Crystal record: CGe14Si (P3m1)

CGe14Si was built from SnGe14Si (P3m1; itself made from Ge by substitution) by replacing Sn by C.

How was it computed?
Structure relaxed by r2SCAN in the program VASP. Relaxed separately: PBEsol (GPAW) and the machine-learned potential PET-OMat-S.

Computing times, on virtual CPUs of a shared Intel Xeon server
Method | k-points | One run
r2SCAN (VASP) | 10×10×1 | not given
r2SCAN (GPAW) | 10×10×1 | 2.5 min on 8 CPUs
PBEsol (GPAW) | 10×10×1 | 2.6 min on 2 CPUs
SCAN (VASP) | 10×10×1 | not given
TASK (VASP) | 10×10×1 | not given
HSE06 (VASP) | 10×10×1 | not given
PET-OMat-S | n/a | under 1 s on 1 CPU
One run is the wall time to compute the 16-atom cell from scratch, at fixed geometry with those k-points, plus any analysis of its bands, orbitals and charges, which differs between methods. HSE06 (VASP) takes its exact exchange from every second k-point along each axis.

The formation energy's elemental references include diamond-cubic C. The density of states is a broadened average over interpolated bands, and can be 20% or more from the value at the Fermi level itself.

Where are the atoms?
The crystal is trigonal (P3m1). Its primitive cell in extended XYZ format, in Å:
16
Lattice="3.9109 0 0 -1.9555 3.387 0 0 0 25.7293" pbc="T T T"
Si 0 0 23.768
Ge 0 2.258 5.472
Ge 0 2.258 7.924
Ge 0 2.258 11.415
Ge 0 2.258 1.291
Ge 1.955 1.129 4.618
Ge 0 0 10.506
Ge 1.955 1.129 2.152
Ge 0 2.258 18.045
Ge 0 2.258 20.484
Ge 0 2.258 24.57
Ge 0 2.258 13.847
Ge 1.955 1.129 17.18
Ge 0 0 21.353
Ge 1.955 1.129 14.719
C 0 0 8.49

What is known of its stability?
At 0 K, PET-OMat-S finds no imaginary vibration in a supercell of 64 atoms. In r2SCAN it is unstable against its elements.

What does the calculation predict?
Formation energy (eV/atom): r2SCAN gives 0.189, PBEsol gives 0.191, PET-OMat-S gives 0.185
Volume per atom (Å³): r2SCAN gives 21.30, PBEsol gives 21.37, PET-OMat-S gives 22.18
Bulk modulus (GPa): PET-OMat-S gives 62
Density of states within 0.4 eV of E_F (states/eV per atom): r2SCAN gives 0.06, PBEsol gives 0.10

It has no band gap in r2SCAN, and the states at the Fermi level are mainly Ge p. It has none in HSE06 either.